Relaxed structures: LaAu2Zn2

In LaAu2Zn2, a fraction x of the Zn atoms was replaced by Cd. Every composition used one cell of 10 atoms with 4 of these sites, and the atoms and the lattice relaxed.

LaAu2Zn2 (Fmmm), relaxed in r2SCAN:
{"group": "Fmmm", "cell": {"a": 5.895, "b": 5.898, "c": 12.003}, "sites": [["Au", "8i", 0, 0, 0.383], ["La", "4a", 0, 0, 0], ["Zn", "8f", 0.25, 0.25, 0.25]]}

LaAu2Zn2 (Fmmm), relaxed in PBEsol:
{"group": "Fmmm", "cell": {"a": 5.772, "b": 5.778, "c": 12.15}, "sites": [["Au", "8i", 0, 0, 0.3859], ["La", "4a", 0, 0, 0], ["Zn", "8f", 0.25, 0.25, 0.25]]}

LaAu2Zn2 (Fmmm), relaxed in r2SCAN+D3(BJ)-ATM:
{"group": "Fmmm", "cell": {"a": 5.849, "b": 5.853, "c": 12.05}, "sites": [["Au", "8i", 0, 0, 0.3836], ["La", "4a", 0, 0, 0], ["Zn", "8f", 0.25, 0.25, 0.25]]}

LaAu2Zn2 (Fmmm), relaxed in HSE06:
{"group": "Fmmm", "cell": {"a": 5.85, "b": 5.862, "c": 12.363}, "sites": [["Au", "8i", 0, 0, 0.3861], ["La", "4a", 0, 0, 0], ["Zn", "8f", 0.25, 0.25, 0.25]]}

La2Au4Zn3Cd (C222), relaxed in PBEsol:
{"group": "C222", "cell": {"a": 5.78, "b": 12.454, "c": 5.796}, "sites": [["Au", "8l", 0.2384, 0.3606, 0.2351], ["Cd", "2d", 0, 0, 0.5], ["La", "4k", 0.25, 0.25, 0.7425], ["Zn", "2a", 0, 0, 0], ["Zn", "2b", 0, 0.5, 0], ["Zn", "2c", 0, 0.5, 0.5]]}

La2Au4Zn3Cd (C222), relaxed in r2SCAN+D3(BJ)-ATM:
{"group": "C222", "cell": {"a": 5.837, "b": 12.465, "c": 5.842}, "sites": [["Au", "8l", 0.2382, 0.362, 0.2357], ["Cd", "2d", 0, 0, 0.5], ["La", "4k", 0.25, 0.25, 0.7438], ["Zn", "2a", 0, 0, 0], ["Zn", "2b", 0, 0.5, 0], ["Zn", "2c", 0, 0.5, 0.5]]}

LaAu2ZnCd (F222), relaxed in r2SCAN:
{"group": "F222", "cell": {"a": 5.881, "b": 5.884, "c": 12.828}, "sites": [["Au", "8g", 0, 0, 0.3919], ["Cd", "4d", 0.25, 0.25, 0.75], ["La", "4a", 0, 0, 0], ["Zn", "4c", 0.25, 0.25, 0.25]]}

LaAu2ZnCd (F222), relaxed in PBEsol:
{"group": "F222", "cell": {"a": 5.799, "b": 5.81, "c": 12.775}, "sites": [["Au", "8g", 0, 0, 0.393], ["Cd", "4d", 0.25, 0.25, 0.75], ["La", "4a", 0, 0, 0], ["Zn", "4c", 0.25, 0.25, 0.25]]}

LaAu2ZnCd (F222), relaxed in r2SCAN+D3(BJ)-ATM:
{"group": "F222", "cell": {"a": 5.848, "b": 5.86, "c": 12.802}, "sites": [["Au", "8g", 0, 0, 0.392], ["Cd", "4d", 0.25, 0.25, 0.75], ["La", "4a", 0, 0, 0], ["Zn", "4c", 0.25, 0.25, 0.25]]}

LaAu2ZnCd (F222), relaxed in HSE06:
{"group": "F222", "cell": {"a": 5.887, "b": 5.896, "c": 12.954}, "sites": [["Au", "8g", 0, 0, 0.3931], ["Cd", "4c", 0.25, 0.25, 0.25], ["La", "4a", 0, 0, 0], ["Zn", "4d", 0.25, 0.25, 0.75]]}

La2Au4ZnCd3 (C222), relaxed in PBEsol:
{"group": "C222", "cell": {"a": 5.855, "b": 12.873, "c": 5.86}, "sites": [["Au", "8l", 0.2364, 0.1445, 0.2345], ["Cd", "2b", 0, 0.5, 0], ["Cd", "2c", 0, 0.5, 0.5], ["Cd", "2d", 0, 0, 0.5], ["La", "4k", 0.25, 0.25, 0.7426], ["Zn", "2a", 0, 0, 0]]}

La2Au4ZnCd3 (C222), relaxed in r2SCAN+D3(BJ)-ATM:
{"group": "C222", "cell": {"a": 5.901, "b": 12.921, "c": 5.909}, "sites": [["Au", "8l", 0.2364, 0.1437, 0.2348], ["Cd", "2b", 0, 0.5, 0], ["Cd", "2c", 0, 0.5, 0.5], ["Cd", "2d", 0, 0, 0.5], ["La", "4k", 0.25, 0.25, 0.7435], ["Zn", "2a", 0, 0, 0]]}

LaAu2Cd2 (Fmmm), relaxed in r2SCAN:
{"group": "Fmmm", "cell": {"a": 5.972, "b": 5.979, "c": 13.143}, "sites": [["Au", "8i", 0, 0, 0.3959], ["Cd", "8f", 0.25, 0.25, 0.25], ["La", "4a", 0, 0, 0]]}

LaAu2Cd2 (Fmmm), relaxed in PBEsol:
{"group": "Fmmm", "cell": {"a": 5.899, "b": 5.903, "c": 13.048}, "sites": [["Au", "8i", 0, 0, 0.3966], ["Cd", "8f", 0.25, 0.25, 0.25], ["La", "4a", 0, 0, 0]]}

LaAu2Cd2 (Fmmm), relaxed in r2SCAN+D3(BJ)-ATM:
{"group": "Fmmm", "cell": {"a": 5.945, "b": 5.949, "c": 13.109}, "sites": [["Au", "8i", 0, 0, 0.3959], ["Cd", "8f", 0.25, 0.25, 0.25], ["La", "4a", 0, 0, 0]]}
